Hexagonal TaWMoN3 from first principles

TaWMoN3 was derived from TaWMoP3 (P3m1; itself made from MoP by substitution) by rearranging the Mo and Ta atoms into a pattern of space group P-6m2, then replacing P by N.

PBEsol: plane-wave DFT, gave the structure
PET-OMAD-S: machine-learned potential, relaxed for itself

Computing times, on virtual CPUs of a shared Intel Xeon (Granite Rapids) server
Method | k-points | One run
PBEsol | 12×12×2 | 68 s on 1 CPU
r2SCAN+SOC | 12×12×2 | 9.3 min on 1 CPU
PET-OMAD-S | n/a | under 1 s on 1 CPU
One run is the wall time to compute the 12-atom cell from scratch, at fixed geometry with those k-points, plus any analysis of its bands, orbitals and charges, which differs between methods.

The density of states is a broadened average over interpolated bands, and can be 20% or more from the value at the Fermi level itself.

Method | Formation energy (eV/atom) | Volume per atom (Å³) | Bulk modulus (GPa) | Density of states within 0.4 eV of E_F (states/eV per atom)
PBEsol | −0.687 | 10.21 | n/a | 0.44
PET-OMAD-S | −0.734 | 10.22 | 336 | n/a

It has no band gap in PBEsol, and the states at the Fermi level are mainly Mo d and W d.

At 0 K, PET-OMAD-S finds no imaginary vibration in a supercell of 48 atoms.

data_TaWMoN3
_symmetry_space_group_name_H-M 'P-6m2'
_symmetry_Int_Tables_number 187
_cell_length_a 2.876
_cell_length_b 2.876
_cell_length_c 17.099
_cell_angle_alpha 90
_cell_angle_beta 90
_cell_angle_gamma 120
loop_
_atom_site_label
_atom_site_fract_x
_atom_site_fract_y
_atom_site_fract_z
N1 0 0 0.4181
N2 0 0 0.0815
N3 0 0 0.2501
Mo1 0.6667 0.3333 0.1651
Ta1 0.6667 0.3333 0.3321
W1 0.6667 0.3333 0
W2 0.6667 0.3333 0.5